Crystal record: Cd4Sb6ICl (C2)

This crystal was built from Cd2P3Cl (C2/c) by replacing 50% of the Cl by I in an ordered pattern, then replacing P by Sb.

VASP relaxed the cell in r2SCAN, with PBE PAW potentials (Cl, Cd, Sb, I), a 520 eV cutoff, Gaussian smearing of 0.1 eV. That geometry also served for the hybrid HSE06 (VASP). A copy was also relaxed with PBE (VASP).

Computing times, on virtual CPUs of a shared server
Method | k-points | Work | Runs | Total CPU time
r2SCAN (VASP) | 4×4×3 or 6×6×5 | 4 cells of 12 atoms, relaxed | 51 | 11 h
PBE (VASP) | 4×4×3 or 6×6×5 | 4 cells of 12 atoms, relaxed | 38 | 4.3 h
HSE06 (VASP) | 2×2×2 or 3×3×3 | 4 cells of 12 atoms, fixed geometry | 4 | 3.3 h
This crystal was computed as one of a series. A total includes any relaxation, mostly from another method's geometry, and further runs for band edges, spin states, other properties or references, whose cells and meshes can differ.

The HSE06 k-mesh misses a band edge, which was reached by a step of 0.45 eV along the r2SCAN bands. Spin-orbit coupling is left out of the properties listed below, though the crystal holds I. The formation energy's elemental references include the I2 molecule.

The crystal is monoclinic (C2). Its primitive cell in POSCAR format:
Cd4Sb6ICl
1.0
0.8419 -4.3184 -5.2349
0.8419 -4.3184 5.2349
-8.8888 0.0256 0
Sb I Cl Cd
6 1 1 4
Direct
0.4065 0.3086 0.0227
0.6914 0.5935 0.4773
0.5992 0.6902 0.9755
0.3098 0.4008 0.5245
0.7246 0.2754 0.25
0.278 0.722 0.75
0.1509 0.8491 0.25
0.82 0.18 0.75
0.5931 0.8769 0.2911
0.1231 0.4069 0.2089
0.4242 0.121 0.7103
0.879 0.5758 0.7897

Property | Method and value
Band gap (eV) | r2SCAN gives 1.10, HSE06 gives 1.47, PBE gives 0.75
Formation energy (eV/atom) | r2SCAN gives −0.328, PBE gives −0.245
Volume per atom (Å³) | r2SCAN gives 33.47, PBE gives 34.57
Harmonic-mean electron mass (m_e) | r2SCAN gives 0.269, PBE gives 0.262

In r2SCAN the gap is indirect; the valence edge is mainly Sb p; the conduction edge is mainly Cd s, Sb s and Sb p.

At 0 K, the machine-learned potential PET-OMat-S finds no imaginary vibration in a supercell of 48 atoms.